Relaxed structures: Pb2TeS

In Pb2TeS, one S atom in 7 was replaced by B, O or Cl. All runs used one cell of 28 atoms, in which the atoms and the lattice relaxed.

B substituting for S in Pb2TeS (R-3m), 1 in 7, spin-polarized, relaxed in PBEsol (VASP):
{"group": "R-3", "cell": {"a": 11.461, "c": 21.048}, "sites": [["B", "3a", 0, 0, 0], ["Pb", "6c", 0, 0, 0.259], ["Pb", "18f", 0.0388, 0.2148, 0.9283], ["Pb", "18f", 0.0477, 0.2382, 0.4065], ["S", "18f", 0.0512, 0.2418, 0.6663], ["Te", "3b", 0, 0, 0.5], ["Te", "18f", 0.043, 0.2395, 0.1688]]}

O substituting for S in Pb2TeS (R-3m), 1 in 7, relaxed in PBEsol (VASP):
28
Lattice="6.5635 1.2058 7.0796 -4.3772 5.0273 7.0451 -2.1321 -6.2727 7.0715" pbc="T T T"
Pb 0.065 0.233 4.97
Te 0.039 -2.454 7.078
Te -2.191 1.21 7.105
Te 2.283 1.252 7.186
Pb -2.237 -1.223 8.938
Pb -4.39 2.548 9.014
Pb -0.063 2.504 9.038
Pb -0.073 -4.906 9.144
Pb 2.155 -1.283 9.07
Pb 4.313 2.539 9.062
S 2.253 -3.818 10.649
S -4.374 -0.013 10.612
S -0.007 -0.03 10.597
S 4.433 0.02 10.62
S -2.187 3.747 10.615
S 2.2 3.706 10.619
O -1.559 -4.128 10.795
Pb -0.197 -2.682 12.054
Pb 4.376 -2.467 12.206
Pb -4.409 -2.41 12.184
Pb -2.215 1.249 12.201
Pb 2.119 1.193 12.177
Pb -0.034 5.011 12.179
Te -6.48 -1.257 14.08
Te -2.174 -1.302 14.142
Te 2.173 -1.325 14.114
Te 0.008 2.48 14.15
Pb -0.038 -0.018 16.066

Cl substituting for S in Pb2TeS (R-3m), 1 in 7, relaxed in PBEsol (VASP):
{"group": "R-3", "cell": {"a": 11.61, "c": 21.307}, "sites": [["Cl", "3b", 0, 0, 0.5], ["Pb", "6c", 0, 0, 0.2404], ["Pb", "18f", 0.0471, 0.8099, 0.9078], ["Pb", "18f", 0.0532, 0.7985, 0.424], ["S", "18f", 0.0476, 0.8107, 0.1663], ["Te", "3a", 0, 0, 0], ["Te", "18f", 0.0487, 0.8123, 0.6653]]}
